Relaxed structures: NiO2

In NiO2, a fraction x of the Ni atoms was replaced by Pt. Every composition used one cell of 12 atoms with 4 of these sites, and the atoms and the lattice relaxed.

NiO2 (P-3m1), relaxed in rev-vdW-DF2 (VASP):
{"group": "P-3m1", "cell": {"a": 2.812, "c": 4.312}, "sites": [["Ni", "1b", 0, 0, 0.5], ["O", "2d", "1/3", "2/3", 0.2814]]}

PtO2 (P-3m1), relaxed in rev-vdW-DF2 (VASP):
{"group": "P-3m1", "cell": {"a": 3.151, "c": 4.079}, "sites": [["O", "2d", "1/3", "2/3", 0.7299], ["Pt", "1b", 0, 0, 0.5]]}
